Relaxed structures: La2SbSe

In La2SbSe, a fraction x of the La atoms was replaced by Y. Every composition used one cell of 8 atoms with 4 of these sites, and the atoms and the lattice relaxed.

La2SbSe (C2/m), relaxed in r2SCAN (our DFT code):
{"group": "C2/m", "cell": {"a": 7.789, "b": 4.498, "c": 7.722, "beta": 109.66}, "sites": [["La", "4i", 0.2468, 0, 0.7406], ["Sb", "2a", 0, 0, 0], ["Se", "2d", 0, 0.5, 0.5]]}

La2SbSe (C2/m), relaxed in PBEsol (our DFT code):
{"group": "C2/m", "cell": {"a": 7.67, "b": 4.43, "c": 7.601, "beta": 109.67}, "sites": [["La", "4i", 0.246, 0, 0.7382], ["Sb", "2a", 0, 0, 0], ["Se", "2d", 0, 0.5, 0.5]]}

La2SbSe (C2/m), relaxed in MS-PBEl (VASP):
{"group": "C2/m", "cell": {"a": 7.759, "b": 4.481, "c": 7.713, "beta": 109.61}, "sites": [["La", "4i", 0.2471, 0, 0.7416], ["Sb", "2a", 0, 0, 0], ["Se", "2d", 0, 0.5, 0.5]]}

La2SbSe (C2/m), relaxed in r2SCAN+SOC (our DFT code):
{"group": "C2/m", "cell": {"a": 7.786, "b": 4.497, "c": 7.723, "beta": 109.65}, "sites": [["La", "4i", 0.2468, 0, 0.7405], ["Sb", "2a", 0, 0, 0], ["Se", "2d", 0, 0.5, 0.5]]}

La2SbSe (C2/m), relaxed in LDA (CP2K):
{"group": "C2/m", "cell": {"a": 7.633, "b": 4.409, "c": 7.562, "beta": 109.67}, "sites": [["La", "4i", 0.2461, 0, 0.7386], ["Sb", "2a", 0, 0, 0], ["Se", "2d", 0, 0.5, 0.5]]}

La3YSb2Se2 (Pm), relaxed in PBEsol (our DFT code):
{"group": "Pm", "cell": {"a": 7.509, "b": 4.37, "c": 7.568, "beta": 109.6}, "sites": [["La", "1a", 0.7401, 0, 0.2463], ["La", "1b", 0.2649, 0.5, 0.2546], ["La", "1b", 0.737, 0.5, 0.7459], ["Sb", "1a", 0.0053, 0, 0.9963], ["Sb", "1b", 0.0096, 0.5, 0.5084], ["Se", "1a", 0.4945, 0, 0.5074], ["Se", "1b", 0.4893, 0.5, 0.9878], ["Y", "1a", 0.2593, 0, 0.7533]]}

LaYSbSe (P2/m), relaxed in PBEsol (our DFT code):
{"group": "P2/m", "cell": {"a": 7.417, "b": 4.323, "c": 7.483, "beta": 109.61}, "sites": [["La", "2m", 0.2659, 0, 0.7544], ["Sb", "1a", 0, 0, 0], ["Sb", "1f", 0, 0.5, 0.5], ["Se", "1e", 0.5, 0.5, 0], ["Se", "1g", 0.5, 0, 0.5], ["Y", "2n", 0.2568, 0.5, 0.2533]]}

LaYSbSe (P2/m), relaxed in MS-PBEl (VASP):
{"group": "P2/m", "cell": {"a": 7.532, "b": 4.377, "c": 7.575, "beta": 109.59}, "sites": [["La", "2m", 0.2628, 0, 0.7536], ["Sb", "1a", 0, 0, 0], ["Sb", "1f", 0, 0.5, 0.5], ["Se", "1e", 0.5, 0.5, 0], ["Se", "1g", 0.5, 0, 0.5], ["Y", "2n", 0.2528, 0.5, 0.2523]]}

LaYSbSe (P2/m), relaxed in r2SCAN+SOC (our DFT code):
{"group": "P2/m", "cell": {"a": 7.528, "b": 4.385, "c": 7.591, "beta": 109.6}, "sites": [["La", "2m", 0.2639, 0, 0.7538], ["Sb", "1a", 0, 0, 0], ["Sb", "1f", 0, 0.5, 0.5], ["Se", "1e", 0.5, 0.5, 0], ["Se", "1g", 0.5, 0, 0.5], ["Y", "2n", 0.2529, 0.5, 0.2521]]}

LaYSbSe (P2/m), relaxed in HSE06 (our DFT code):
{"group": "P2/m", "cell": {"a": 7.493, "b": 4.374, "c": 7.566, "beta": 109.78}, "sites": [["La", "2m", 0.2643, 0, 0.7537], ["Sb", "1a", 0, 0, 0], ["Sb", "1f", 0, 0.5, 0.5], ["Se", "1e", 0.5, 0.5, 0], ["Se", "1g", 0.5, 0, 0.5], ["Y", "2n", 0.2537, 0.5, 0.2529]]}

LaYSbSe (P2/m), relaxed in HISS (our DFT code):
{"group": "P2/m", "cell": {"a": 7.498, "b": 4.376, "c": 7.571, "beta": 109.78}, "sites": [["La", "2m", 0.2636, 0, 0.7535], ["Sb", "1a", 0, 0, 0], ["Sb", "1f", 0, 0.5, 0.5], ["Se", "1e", 0.5, 0.5, 0], ["Se", "1g", 0.5, 0, 0.5], ["Y", "2n", 0.2526, 0.5, 0.2525]]}

LaYSbSe (P2/m), relaxed in LDA (CP2K):
{"group": "P2/m", "cell": {"a": 7.366, "b": 4.294, "c": 7.434, "beta": 109.62}, "sites": [["La", "2m", 0.2656, 0, 0.7543], ["Sb", "1a", 0, 0, 0], ["Sb", "1f", 0, 0.5, 0.5], ["Se", "1e", 0.5, 0.5, 0], ["Se", "1g", 0.5, 0, 0.5], ["Y", "2n", 0.2565, 0.5, 0.2533]]}

LaY3Sb2Se2 (Pm), relaxed in PBEsol (our DFT code):
{"group": "Pm", "cell": {"a": 7.319, "b": 4.248, "c": 7.36, "beta": 109.55}, "sites": [["La", "1a", 0.2642, 0, 0.7544], ["Sb", "1a", 0.9949, 0, 0.004], ["Sb", "1b", 0.9907, 0.5, 0.4909], ["Se", "1a", 0.5047, 0, 0.4934], ["Se", "1b", 0.5103, 0.5, 0.0121], ["Y", "1a", 0.7352, 0, 0.246], ["Y", "1b", 0.2604, 0.5, 0.2537], ["Y", "1b", 0.7398, 0.5, 0.7455]]}

Y2SbSe (C2/m), relaxed in r2SCAN (our DFT code):
{"group": "C2/m", "cell": {"a": 7.352, "b": 4.247, "c": 7.312, "beta": 109.61}, "sites": [["Sb", "2a", 0, 0, 0], ["Se", "2d", 0, 0.5, 0.5], ["Y", "4i", 0.2466, 0, 0.7401]]}

Y2SbSe (C2/m), relaxed in PBEsol (our DFT code):
{"group": "C2/m", "cell": {"a": 7.245, "b": 4.187, "c": 7.222, "beta": 109.57}, "sites": [["Sb", "2a", 0, 0, 0], ["Se", "2d", 0, 0.5, 0.5], ["Y", "4i", 0.2456, 0, 0.7369]]}

Y2SbSe (C2/m), relaxed in MS-PBEl (VASP):
{"group": "C2/m", "cell": {"a": 7.353, "b": 4.248, "c": 7.329, "beta": 109.56}, "sites": [["Sb", "2a", 0, 0, 0], ["Se", "2d", 0, 0.5, 0.5], ["Y", "4i", 0.2468, 0, 0.7405]]}

Y2SbSe (C2/m), relaxed in r2SCAN+SOC (our DFT code):
{"group": "C2/m", "cell": {"a": 7.35, "b": 4.246, "c": 7.313, "beta": 109.6}, "sites": [["Sb", "2a", 0, 0, 0], ["Se", "2d", 0, 0.5, 0.5], ["Y", "4i", 0.2466, 0, 0.7401]]}
